Computed properties of Y6O6TeS2 (P-31m)

Y6O6TeS2 was derived from Sm2O2S (P-3m1) by replacing 33.3% of the S by Te in an ordered pattern, then replacing Sm by Y.

How was it computed?
PBEsol: plane-wave DFT (VASP), gave the structure
HSE06: hybrid DFT (VASP), at the PBEsol geometry
MACE-MPA-0: machine-learned potential, relaxed for itself
mBEEF: meta-GGA DFT (VASP), at the PBEsol geometry

Computing times, on virtual CPUs of a shared Intel Xeon server
Method | k-points | One run
PBEsol (VASP) | 4×5×5 | 57 s on 8 CPUs
mBEEF (VASP) | 4×5×5 | 5.6 min on 2 CPUs
HSE06 (VASP) | 2×3×3 | 8.4 min on 16 CPUs
MACE-MPA-0 | n/a | under 1 s on 1 CPU
One run is the wall time to compute the 15-atom cell from scratch, at fixed geometry with those k-points, plus any analysis of its bands, orbitals and charges, which differs between methods.

Spin-orbit coupling is left out of the properties listed below, though the crystal holds Te. The formation energy's elemental references include the S8 molecule. mBEEF is a meta-GGA that was fitted to molecules, solids and adsorption together. mBEEF typically makes a semiconductor's gap 0.5 eV too narrow.

Where are the atoms?
The crystal is trigonal, P-31m (No. 162), with a = 6.587 Å, c = 6.749 Å. Its sites are O 6k (0, 0.3330, 0.626); Te 1a (0, 0, 0); S 2c (1/3, 2/3, 0); Y 6k (0, 0.3407, 0.291). Y has 4 O at 2.22 to 2.29, 2 S at 2.93 and 1 Te at 2.98 Å.

What is known of its stability?
At 0 K, MACE-MPA-0 finds no imaginary vibration at the zone centre.

What does the calculation predict?
Property | Method and value
Band gap (eV) | PBEsol gives 1.90, HSE06 gives 3.03, mBEEF gives 2.79
Formation energy (eV/atom) | PBEsol gives −3.170, MACE-MPA-0 gives −3.149
Volume per atom (Å³) | PBEsol gives 16.90, MACE-MPA-0 gives 17.62
Bulk modulus (GPa) | MACE-MPA-0 gives 94
Harmonic-mean electron mass (m_e) | PBEsol gives 0.531
Harmonic-mean hole mass (m_e) | PBEsol gives 0.65

In PBEsol the gap is indirect; the valence edge is mainly S p and Te p; the conduction edge is mainly Y d.